Relaxed structures: LiInO2

In LiInO2, one In atom in 8 was replaced by Zn, Sn or Hg. All runs used one cell of 32 atoms, in which the atoms and the lattice relaxed.

Zn substituting for In in LiInO2 (I41/amd), 1 in 8, spin-polarized, relaxed in PBE (VASP):
{"group": "I-42m", "cell": {"a": 6.161, "c": 18.848}, "sites": [["In", "2a", 0, 0, 0], ["In", "4d", 0, 0.5, 0.25], ["In", "8i", 0.2463, 0.2463, 0.6222], ["Li", "4c", 0, 0.5, 0], ["Li", "4e", 0, 0, 0.2359], ["Li", "8i", 0.2479, 0.2479, 0.39], ["O", "4e", 0, 0, 0.1178], ["O", "4e", 0, 0, 0.3959], ["O", "8h", 0, 0.5, 0.1313], ["O", "8i", 0.2347, 0.2347, 0.7377], ["O", "8i", 0.2494, 0.2494, 0.0043], ["Zn", "2b", 0, 0, 0.5]]}

Sn substituting for In in LiInO2 (I41/amd), 1 in 8, relaxed in PBE (VASP):
{"group": "I-42m", "cell": {"a": 6.182, "c": 19.414}, "sites": [["In", "2a", 0, 0, 0], ["In", "4d", 0, 0.5, 0.25], ["In", "8i", 0.2498, 0.2498, 0.6258], ["Li", "4c", 0, 0.5, 0], ["Li", "4e", 0, 0, 0.2457], ["Li", "8i", 0.2466, 0.2466, 0.8766], ["O", "4e", 0, 0, 0.1143], ["O", "4e", 0, 0, 0.3906], ["O", "8h", 0, 0.5, 0.1341], ["O", "8i", 0.2429, 0.2429, 0.7398], ["O", "8i", 0.2443, 0.2443, 0.5084], ["Sn", "2b", 0, 0, 0.5]]}

Hg substituting for In in LiInO2 (I41/amd), 1 in 8, spin-polarized, relaxed in PBE (VASP):
{"group": "I-42m", "cell": {"a": 6.152, "c": 19.787}, "sites": [["Hg", "2b", 0, 0, 0.5], ["In", "2a", 0, 0, 0], ["In", "4d", 0, 0.5, 0.25], ["In", "8i", 0.2491, 0.2491, 0.1277], ["Li", "4c", 0, 0.5, 0], ["Li", "4e", 0, 0, 0.2628], ["Li", "8i", 0.2411, 0.2411, 0.3619], ["O", "4e", 0, 0, 0.1103], ["O", "4e", 0, 0, 0.3665], ["O", "8h", 0, 0.5, 0.1384], ["O", "8i", 0.2339, 0.2339, 0.2407], ["O", "8i", 0.2486, 0.2486, 0.0157]]}
